Crystal record: Mo5GeSi4 (P4/mmm)

Mo5GeSi4 was derived from Ru5GeSi4 (P4/mmm) by replacing Ru by Mo.

The geometry is from r2SCAN (our DFT code, 500 eV cutoff) under symmetry constraints. Single-point runs followed with the hybrid HSE06 (our DFT code). Values from PBEsol (our DFT code) and the machine-learned potential PET-MAD-S 1.6 follow a separate relaxation.

Computing times, on virtual CPUs of a shared AMD EPYC server
Method | k-points | One run
r2SCAN (our DFT code) | 10×10×2 | 44 s on 1 CPU
PBEsol (our DFT code) | 10×10×2 | 25 s on 1 CPU
r2SCAN+rVV10+SOC (our DFT code) | 10×10×2 | 2.7 min on 6 CPUs
TM (VASP) | 10×10×2 | not given
HSE06 (our DFT code) | 10×10×2 | 42 s on 4 CPUs
PET-MAD-S 1.6 | n/a | under 1 s on 1 CPU
One run is the wall time to compute the 10-atom cell from scratch, at fixed geometry with those k-points, plus any analysis of its bands, orbitals and charges, which differs between methods.

A machine-learned potential finds that this structure, once disturbed, distorts and gains at least 61 meV per atom. In a related crystal, the density of states at E_F still moved on a denser k-mesh. HSE06 tends to make a metal's bands too wide and its moments too large, so a GGA is often nearer to measurement. The density of states is a broadened average over interpolated bands, and can be 20% or more from the value at the Fermi level itself.

The crystal is tetragonal (P4/mmm). Its primitive cell in fractional coordinates:
a, b, c = 3.057, 3.057, 15.136 Å; α, β, γ = 90°, 90°, 90°
Si 0.5 0.5 0.0988
Si 0.5 0.5 0.9012
Si 0.5 0.5 0.2948
Si 0.5 0.5 0.7052
Ge 0.5 0.5 0.5
Mo 0 0 0
Mo 0 0 0.1979
Mo 0 0 0.8021
Mo 0 0 0.3934
Mo 0 0 0.6066

Formation energy (eV/atom): r2SCAN gives 0.009, PBEsol gives −0.135, PET-MAD-S 1.6 gives −0.078
Volume per atom (Å³): r2SCAN gives 14.14, PBEsol gives 13.99, PET-MAD-S 1.6 gives 14.01
Bulk modulus (GPa): PBEsol gives 220, PET-MAD-S 1.6 gives 200
Density of states at E_F (states/eV per atom): r2SCAN gives 1.02, HSE06 gives 0.85, PBEsol gives 1.07

It has no band gap in r2SCAN, and the states at the Fermi level are mainly Mo d. It has none in HSE06 either.

At 0 K, PET-MAD-S 1.6 finds it unstable, with imaginary vibration in a supercell of 40 atoms (down to 98i cm⁻¹).